Relaxed structures: Rb2GeSe3

The amount of I in Rb2GeSe3 was varied, by putting it in place of one Se atom (site 1 of 3) in cells of 36 and 12 atoms. In each cell the atoms and the lattice relaxed.

Rb2GeSe3 (C2/m), relaxed in PBEsol (GPAW):
{"group": "C2/m", "cell": {"a": 13.889, "b": 7.069, "c": 9.988, "beta": 124.51}, "sites": [["Ge", "4i", 0.12, 0, 0.1854], ["Rb", "4i", 0.0879, 0.5, 0.3725], ["Rb", "4i", 0.1882, 0, 0.8191], ["Se", "4g", 0, 0.2549, 0], ["Se", "4i", 0.1125, 0, 0.4107], ["Se", "4i", 0.1989, 0.5, 0.7746]]}

I substituting for Se (site 1 of 3) in Rb2GeSe3 (C2/m), 5.56% I, spin-polarized, relaxed in PBEsol (GPAW):
36
Lattice="0 5.7308 8.2699 0 -8.3619 8.307 10.6174 7.0464 -0.0186" pbc="T T T"
Rb 7.131 3.652 1.532
Ge 0 -0.74 1.557
Rb 3.51 0.916 3.063
Se 0 0.834 3.262
Se 3.538 -2.006 4.894
Se 7.079 5.04 4.875
Rb 3.545 4.83 5.14
Rb 0 -1.884 5.221
I 0 -5.167 6.401
Se 3.465 1.646 6.428
Se 7.152 8.692 6.409
Rb 6.916 2.156 6.737
Ge 7.08 6.402 6.741
Ge 3.537 -0.645 6.76
Rb 0 2.115 6.93
Se 5.265 5.789 8.25
Se 8.742 -1.674 8.333
Se 1.752 -1.303 8.3
Se 5.352 -1.257 8.268
Se 1.875 5.372 8.315
Se 8.865 5.743 8.282
Ge 3.568 -1.93 9.802
Rb 3.487 2.337 9.82
Ge 7.049 5.117 9.783
Rb 0 -4.571 9.871
Se 3.583 -4.226 10.109
Se 7.034 2.82 10.091
Se 0 2.729 10.345
Rb 0 -0.477 11.303
Rb 7.107 -0.4 11.352
Se 3.544 -0.582 11.682
Se 7.073 6.464 11.664
Se 0 -3.538 13.072
Rb 7.072 3.515 13.429
Rb 3.701 0.841 15.025
Ge 0 -2.368 15.097

I substituting for Se (site 1 of 3) in Rb2GeSe3 (C2/m), 16.7% I, spin-polarized, relaxed in PBEsol (GPAW):
12
Lattice="-7.0904 0 0 3.5452 7.2907 -0.0606 3.5452 1.4076 -8.3924" pbc="T T T"
Se 1.881 8.345 -8.422
Se 5.21 8.345 -8.422
Ge 0 7.928 -6.916
Rb 3.545 5.258 -6.73
Se 0 5.647 -6.442
Rb 0 2.304 -5.425
Se -3.545 2.171 -5.113
Se 3.545 6.606 -3.59
Rb 0 6.686 -3.24
I 0 3.325 -1.938
Ge 0 0.386 -1.451
Rb -3.545 3.887 -1.484
